AuAlAsCl (P3m1)

AuAlAsCl was built from AuInAsI (P3m1; itself made from CdSe by substitution) by replacing I by Cl, then replacing In by Al.

Method
rev-vdW-DF2: plane-wave DFT (Quantum ESPRESSO), gave the structure

Computing times, on virtual CPUs of a shared server
Method | k-points | One run
rev-vdW-DF2 (Quantum ESPRESSO) | 10×10×5 | 98 s on 6 CPUs
One run is the wall time to compute the 4-atom cell from scratch, at fixed geometry with those k-points, plus any analysis of its bands, orbitals and charges, which differs between methods.

A machine-learned potential finds that this structure, once disturbed, distorts and gains at least 346 meV per atom. The density of states is a broadened average over interpolated bands, and can be 20% or more from the value at the Fermi level itself. In a related crystal, the mean Fermi velocity still moved on a denser k-mesh. The Fermi velocity is from interpolated bands, which at times puts it 10 to 20% too low.

Structure
The crystal is trigonal (P3m1). Its primitive cell in JSON:
{"lattice_angstrom": [[4.2984, 0.0, 0.0], [-2.1492, 3.7225, 0.0], [0.0, 0.0, 6.836]], "species": ["As", "Al", "Cl", "Au"], "fractional": [[0.0, 0.0, 0.9051], [0.0, 0.0, 0.5457], [0.6667, 0.3333, 0.402], [0.6667, 0.3333, 0.8989]]}

Properties
Method | Formation energy (eV/atom) | Volume per atom (Å³) | Density of states at E_F (states/eV per atom) | Mean Fermi velocity (10⁵ m/s)
rev-vdW-DF2 | −0.120 | 27.35 | 0.41 | 4.2

It has no band gap in rev-vdW-DF2. Local-orbital LDA in the program SIESTA has no result, as its relaxation didn't settle in 14 steps.